Crystal record: ErFeAu4 (Pmma)

The starting structure is that of CaRhIn4 (Pmma), with Ca replaced by Er, Rh replaced by Fe, and In replaced by Au.

VASP relaxed the atoms and the lattice in PBE, with PBE PAW potentials (Fe_pv, Er_3, Au), a 520 eV cutoff, Gaussian smearing of 0.1 eV and 4×4×3 k-points along the computed cell's own vectors. The spins are collinear and spin–orbit coupling is left out, so no moment has an orbital part. An atom's moment is the part within a sphere round it, so the atoms' moments needn't add up to the cell's. In a test, such moments on V to Ni lay typically 0.2 to 0.4 μB from measured ordered moments. In a test, a search of spin orders like the one below ended with antiparallel spins for three in four known antiferromagnets, and with parallel ones for seven in eight ferromagnets.

Computing times, on virtual CPUs of a shared Intel Xeon server
Method | k-points | Work | Runs | Total CPU time
PBE (VASP) | 4×4×3 | 1 cell of 24 atoms, relaxed | 15 | 15 h
A total includes any relaxation, mostly from another method's geometry, and further runs for band edges, spin states, other properties or references, whose cells and meshes can differ.

A machine-learned potential finds that the relaxed structure, once disturbed, distorts and gains about 62 meV per atom or more. The 4f electrons of Er are frozen in the core, as in Er³⁺, so no computed moment includes theirs. By Hund's rules the free ion has 9 μB, from spin and orbit together, and a crystal's field can lower that. The PBE formation energy is against the pure elements, each relaxed by the same method, and has no fitted corrections. In a test on known compounds, such values lay typically 0.05 eV per atom from measured enthalpies, and over 0.18 in one case of ten. It doesn't show whether the crystal is stable against other compounds.

The crystal is orthorhombic (Pmma). Its 24-atom cell in POSCAR format:
ErFeAu4
1.0
0 0 7.1901
8.1161 0 0
0 7.8274 0
Fe Er Au
4 4 16
Direct
0.7782 0.25 0
0.2218 0.75 0
0.7782 0.25 0.5
0.2218 0.75 0.5
0.3951 0.25 0
0.6049 0.75 0
0.3951 0.25 0.5
0.6049 0.75 0.5
0 0 0
0 0.5 0
0.0733 0.25 0.25
0.9267 0.75 0.25
0.6835 0.0534 0.25
0.3165 0.9466 0.25
0.6835 0.4466 0.25
0.3165 0.5534 0.25
0 0 0.5
0 0.5 0.5
0.0733 0.25 0.75
0.9267 0.75 0.75
0.6835 0.0534 0.75
0.3165 0.9466 0.75
0.6835 0.4466 0.75
0.3165 0.5534 0.75

Spin moments in μB, without the 4f electrons of Er, in the same order of atoms:
PBE: 2.78 −2.78 −2.78 2.78 −0.10 0.10 0.10 −0.10 0.00 0.00 0.00 0.00 0.00 0.00 0.00 0.00 0.00 0.00 0.00 0.00 0.00 0.00 0.00 0.00

Net spin moment of the 24-atom cell, without the 4f electrons of Er: PBE gives 0.00 μB
Formation energy: PBE gives −0.226 eV/atom
Volume: PBE gives 19.03 Å³ per atom

In PBE the state given has antiparallel spins that cancel, and no gap or one of under 0.1 eV. Its spins started with sizes of 3 μB on Fe. The cell was doubled to hold this order. The crystal was first relaxed from a start with parallel spins, and two other patterns of signs were then tried at that geometry. The lower lay 51 meV per atom of Fe below the first state, so it was relaxed in its turn and is the one given. The first had parallel spins, with a net moment of 11.24 μB for this cell. An order that wasn't tried may lie lower. The relaxation kept the symmetry of the atoms and their starting spins. Any distortions of under 0.02 Å were then averaged out.